Ni2CdZnSe4 (I-42m)

Ni2CdZnSe4 was built from Mg2CdZnSe4 (I-42m) by replacing Mg by Ni.

Method
r2SCAN: meta-GGA DFT (VASP), gave the structure
PBEsol: plane-wave DFT (Quantum ESPRESSO), relaxed for itself
PET-OMat-S: machine-learned potential, relaxed for itself
vdW-DF2: plane-wave DFT (VASP), relaxed for itself

Computing times, on virtual CPUs of a shared AMD EPYC server
Method | k-points | One run
r2SCAN (VASP) | 9×9×9 | not given
PBEsol (Quantum ESPRESSO) | 9×9×9 | 4.8 min on 16 CPUs
vdW-DF2 (VASP) | 9×9×9 | not given
PET-OMat-S | n/a | under 1 s on 1 CPU
One run is the wall time to compute the 8-atom cell from scratch, at fixed geometry with those k-points, plus any analysis of its bands, orbitals and charges, which differs between methods.

The properties listed below are for a state with no moment on Ni. vdW-DF2 is the second nonlocal van der Waals functional, made for molecules. The density of states is a broadened average over interpolated bands, and can be 20% or more from the value at the Fermi level itself.

Structure
Tetragonal, I-42m (No. 121), with a = 5.731 Å, c = 10.616 Å
Ni 4d (0, 1/2, 1/4)
Zn 2b (0, 0, 1/2)
Se 8i (0.265, 0.265, 0.1448)
Cd 2a (0, 0, 0)

Properties
Property | Method and value
Formation energy (eV/atom) | r2SCAN gives −0.405, PBEsol gives −0.290, PET-OMat-S gives −0.328, vdW-DF2 gives −0.377
Volume per atom (Å³) | r2SCAN gives 21.79, PBEsol gives 21.28, PET-OMat-S gives 22.50, vdW-DF2 gives 24.80
Bulk modulus (GPa) | PET-OMat-S gives 61
Density of states at E_F (states/eV per atom) | r2SCAN gives 0.76, PBEsol gives 0.69, vdW-DF2 gives 0.88

It has no band gap in r2SCAN, and the states at the Fermi level are mainly Ni d and Se p.

Stability
At 0 K, PET-OMat-S finds no imaginary vibration in a supercell of 64 atoms.